Relaxed structures: La8SiSb5

One point defect at a time was put into La8SiSb5: La vacancy (3-fold site); La interstitial. The perfect cell has 28 atoms. Its lattice was held, and the atoms relaxed.

La8SiSb5 (I-4), relaxed in r2SCAN:
{"group": "I-4", "cell": {"a": 9.637, "c": 9.714}, "sites": [["La", "8g", 0.0698, 0.1774, 0.7003], ["La", "8g", 0.07, 0.3061, 0.0519], ["Sb", "2d", 0, 0.5, 0.75], ["Sb", "8g", 0.121, 0.2515, 0.3769], ["Si", "2a", 0, 0, 0]]}

La8SiSb5 (I-4), relaxed in PBEsol:
{"group": "I-4", "cell": {"a": 9.485, "c": 9.535}, "sites": [["La", "8g", 0.0702, 0.1757, 0.7022], ["La", "8g", 0.0718, 0.3084, 0.0511], ["Sb", "2d", 0, 0.5, 0.75], ["Sb", "8g", 0.1207, 0.2521, 0.3776], ["Si", "2a", 0, 0, 0]]}

A neutral La vacancy (3-fold site) in La8SiSb5 (I-4), 28-atom cell, relaxed in r2SCAN:
27
Lattice="0 9.6371 0 9.6371 0 0 0 0 -9.7143" pbc="T T T"
Si 0.011 0.043 -9.712
La 0.658 6.712 -9.267
La 8.95 2.979 -9.208
Sb 7.191 6.016 -8.557
Sb 2.366 3.69 -8.467
La 5.466 3.195 -7.76
Sb 4.836 0.104 -7.397
La 4.171 6.642 -7.423
La 7.916 8.963 -6.852
La 1.745 0.662 -6.767
Sb 1.08 7.2 -6.158
Sb 8.462 2.387 -6.06
La 7.802 5.436 -5.407
La 1.855 4.161 -5.329
Si 4.881 4.578 -4.867
La 5.409 1.562 -4.328
Sb 7.37 8.413 -3.663
Sb 2.336 1.276 -3.642
La 0.987 7.882 -3.076
La 8.924 1.705 -2.903
Sb 9.598 4.861 -2.44
La 6.403 5.55 -2.067
La 3.068 4.134 -1.869
Sb 5.971 2.428 -1.222
Sb 3.662 7.223 -1.026
La 2.962 0.692 -0.513
La 6.711 8.997 -0.518

A neutral La vacancy (3-fold site) in La8SiSb5 (I-4), 28-atom cell, relaxed in PBEsol:
27
Lattice="0 9.4847 0 9.4847 0 0 0 0 -9.5355" pbc="T T T"
La 0.663 6.586 -9.105
La 8.796 2.95 -9.044
Sb 7.084 5.915 -8.404
Sb 2.329 3.648 -8.318
La 5.388 3.156 -7.61
Sb 4.754 0.1 -7.262
La 4.104 6.52 -7.268
La 1.697 0.66 -6.667
La 7.797 8.814 -6.749
Sb 1.06 7.089 -6.033
Sb 8.316 2.347 -5.944
La 7.695 5.363 -5.296
La 1.789 4.088 -5.224
Si 4.792 4.504 -4.761
La 5.341 1.522 -4.254
Sb 2.302 1.254 -3.585
Sb 7.238 8.271 -3.608
La 0.966 7.772 -2.985
La 8.77 1.667 -2.84
Sb 9.446 4.779 -2.389
La 6.305 5.462 -2.028
La 3.041 4.072 -1.863
Sb 5.878 2.384 -1.194
Sb 3.621 7.121 -0.998
La 2.941 0.71 -0.499
La 6.592 8.838 -0.501
Si 0.021 0.04 -0.019

A neutral La interstitial in La8SiSb5 (I-4), 28-atom cell, relaxed in r2SCAN:
{"group": "P-4", "cell": {"a": 9.637, "c": 9.714}, "sites": [["La", "1b", 0, 0, 0.5], ["La", "4h", 0.0678, 0.789, 0.2803], ["La", "4h", 0.0682, 0.6796, 0.9479], ["La", "4h", 0.178, 0.4175, 0.5526], ["La", "4h", 0.3085, 0.433, 0.1974], ["Sb", "1a", 0, 0, 0], ["Sb", "1d", 0.5, 0.5, 0.5], ["Sb", "4h", 0.1336, 0.7369, 0.6279], ["Sb", "4h", 0.2519, 0.3806, 0.875], ["Si", "2g", 0, 0.5, 0.2322]]}

A neutral La interstitial in La8SiSb5 (I-4), 28-atom cell, relaxed in PBEsol:
{"group": "P-4", "cell": {"a": 9.485, "c": 9.535}, "sites": [["La", "1b", 0, 0, 0.5], ["La", "4h", 0.0689, 0.6781, 0.9507], ["La", "4h", 0.0724, 0.7909, 0.2812], ["La", "4h", 0.1758, 0.4182, 0.5498], ["La", "4h", 0.3108, 0.433, 0.1988], ["Sb", "1a", 0, 0, 0], ["Sb", "1d", 0.5, 0.5, 0.5], ["Sb", "4h", 0.1329, 0.7382, 0.6302], ["Sb", "4h", 0.2514, 0.3827, 0.8751], ["Si", "2g", 0, 0.5, 0.2348]]}
